Hexagonal NbWAlC from first principles

The starting structure is that of Nb2AlC (P6_3/mmc), with half of the Nb replaced by W in one ordered arrangement.

VASP relaxed the cell in r2SCAN, with PBE PAW potentials (C, Al, Nb_sv, W_sv), a 520 eV cutoff, Gaussian smearing of 0.1 eV. A copy was also relaxed with the machine-learned potential PET-OMAD-S.

Computing times, on virtual CPUs of a shared server
Method | k-points | One run
r2SCAN (VASP) | 14×14×3 | not given
r2SCAN (GPAW) | 14×14×3 | 5 min on 4 CPUs
MS2 (VASP) | 14×14×3 | not given
PET-OMAD-S | n/a | under 1 s on 1 CPU
One run is the wall time to compute the 8-atom cell from scratch, at fixed geometry with those k-points, plus any analysis of its bands, orbitals and charges, which differs between methods.

The density of states is a broadened average over interpolated bands, and can be 20% or more from the value at the Fermi level itself. The formation energy's elemental references include diamond-cubic C. The k-mesh alone can make changes of about 3% in the density of states, so its trend here is hardly resolved.

Hexagonal, P63mc (No. 186), with a = 3.050 Å, c = 13.713 Å
C 2a (0, 0, 0.4962)
Al 2b (2/3, 1/3, 0.2537)
Nb 2b (1/3, 2/3, 0.0901)
W 2b (1/3, 2/3, 0.4100)

Property | r2SCAN | PET-OMAD-S
Formation energy (eV/atom) | −0.332 | −0.319
Volume per atom (Å³) | 13.81 | 13.70
Bulk modulus (GPa) | n/a | 177
Density of states within 0.4 eV of E_F (states/eV per atom) | 0.40 | n/a

It has no band gap in r2SCAN, and the states at the Fermi level are mainly W d and Nb d.

At 0 K, PET-OMAD-S finds no imaginary vibration in a supercell of 32 atoms.